Relaxed structures: Cd2ZnCl6

Sheets with different numbers of layers were taken from layered Cd2ZnCl6, stacked as in the bulk. Each sheet stands free in vacuum, and its atoms and in-plane lattice relaxed.

Cd2ZnCl6 (C2/m), relaxed in PBE+D3(BJ) (Quantum ESPRESSO):
{"group": "C2/m", "cell": {"a": 11.932, "b": 3.746, "c": 10.449, "beta": 113.11}, "sites": [["Cd", "4i", 0.1662, 0, 0.3278], ["Cl", "4i", 0.0026, 0.5, 0.7656], ["Cl", "4i", 0.1536, 0, 0.071], ["Cl", "4i", 0.1654, 0, 0.5821], ["Zn", "2b", 0, 0.5, 0]]}

A sheet of Cd2ZnCl6 (C2/m), 1 layer, relaxed in PBE+D3(BJ) (Quantum ESPRESSO):
9
Lattice="9.9508 -0.0028 0 -0.7031 3.6769 0 0 0 15.9483" pbc="T T F"
Cl 3.952 2.661 6.481
Cl 0.941 0.18 6.574
Cl 7.609 1.455 6.578
Cd 3.155 0.603 7.928
Zn -0.352 1.838 7.974
Cd 6.092 3.071 8.02
Cl 1.638 2.219 9.371
Cl 8.307 3.494 9.374
Cl 5.296 1.013 9.467

A sheet of Cd2ZnCl6 (C2/m), 2 layers, relaxed in PBE+D3(BJ) (Quantum ESPRESSO):
18
Lattice="9.9586 -0.0016 0 -0.7032 3.6774 0 0 0 21.7708" pbc="T T F"
Cl 0.948 0.181 6.545
Cl 7.616 1.456 6.539
Cl 3.95 2.661 6.462
Cd 3.157 0.604 7.913
Zn 9.606 1.837 7.936
Cd 6.101 3.073 7.984
Cl 1.633 2.218 9.342
Cl 8.315 3.496 9.329
Cl 5.308 1.015 9.426
Cl 3.181 0.608 12.344
Cl 9.43 1.803 12.442
Cl 6.154 3.083 12.429
Cd 1.686 2.228 13.787
Zn 8.139 3.462 13.834
Cd 5.332 1.02 13.858
Cl 0.873 0.167 15.232
Cl 7.541 1.442 15.226
Cl 3.836 2.64 15.309
